NaNi2BiO4 (P4/nmm)

The starting structure is that of LiPd2BiO4 (P4/nmm), with Pd replaced by Ni, and Li replaced by Na.

VASP relaxed the atoms and the lattice in PBE+U, with PBE PAW potentials (O, Na_pv, Ni_pv, Bi), a 520 eV cutoff, Gaussian smearing of 0.05 eV, U = 6.2 eV on Ni d and 3×3×5 k-points along the computed cell's own vectors. r2SCAN was run once at that geometry, with no U, from the same starting spins. The spins are collinear and spin–orbit coupling is left out, so no moment has an orbital part. An atom's moment is the part within a sphere round it, so the atoms' moments needn't add up to the cell's. In a test, such moments on V to Ni lay typically 0.2 to 0.4 μB from measured ordered moments. In a test, a search of spin orders like the one below ended with antiparallel spins for three in four known antiferromagnets, and with parallel ones for seven in eight ferromagnets.

Computing times, on virtual CPUs of a shared server
Method | k-points | Work | Runs | Total CPU time
PBE+U (VASP) | 3×3×5 | 1 cell of 16 atoms, relaxed | 16 | 14 h
r2SCAN (VASP) | 3×3×5 | 1 cell of 16 atoms, fixed geometry | 1 | 27 min
A total includes any relaxation, mostly from another method's geometry, and further runs for band edges, spin states, other properties or references, whose cells and meshes can differ.

The PBE+U formation energy is against the pure elements, each relaxed by the same method but with no U on Ni. It includes the fitted corrections of Wang et al. (2021) that the Materials Project uses: −0.687 eV for each O and −2.541 eV for each Ni. In a test on known compounds, such values lay typically 0.05 eV per atom from measured enthalpies, and over 0.18 in one case of ten. It doesn't show whether the crystal is stable against other compounds.

The crystal is tetragonal (P4/nmm). Its 16-atom cell in extended XYZ format, in Å:
16
Lattice="7.4215 0 0 0 7.4215 0 0 0 4.3644" pbc="T T T"
O 1.809 0 3.628
O 0 5.612 0.737
O 5.612 0 3.628
O 1.902 3.711 0.737
O 0 1.809 0.737
O 3.711 1.902 3.628
O 5.52 3.711 0.737
O 3.711 5.52 3.628
Na 0 0 2.182
Na 3.711 3.711 2.182
Ni 1.855 1.855 0
Ni 1.855 5.566 0
Ni 5.566 5.566 0
Ni 5.566 1.855 0
Bi 0 3.711 1.819
Bi 3.711 0 2.546

Spin moments in μB, in the same order of atoms:
PBE+U: 0.00 0.00 0.00 0.00 0.00 0.00 0.00 0.00 0.00 0.00 1.74 −1.74 1.74 −1.74 0.00 0.00
r2SCAN: 0.00 0.00 0.00 0.00 0.00 0.00 0.00 0.00 0.00 0.00 0.00 0.00 0.00 0.00 0.00 0.00

Net spin moment of the 16-atom cell: PBE+U gives 0.00 μB, r2SCAN gives 0.00 μB
Formation energy: PBE+U gives −1.304 eV/atom
Volume: PBE+U gives 15.02 Å³ per atom

In PBE+U the state given has antiparallel spins that cancel, and a gap at the computed k-points. Its spins started with sizes of 3 μB on Ni. The crystal was first relaxed from a start with parallel spins, and two other patterns of signs were then tried at that geometry. The lower lay 45 meV per atom of Ni below the first state, so it was relaxed in its turn and is the one given. The first had parallel spins, with a net moment of 8.00 μB for this cell. An order that wasn't tried may lie lower. The relaxation kept the symmetry of the atoms and their starting spins. Any distortions of under 0.02 Å were then averaged out. r2SCAN reached another spin state than PBE+U did.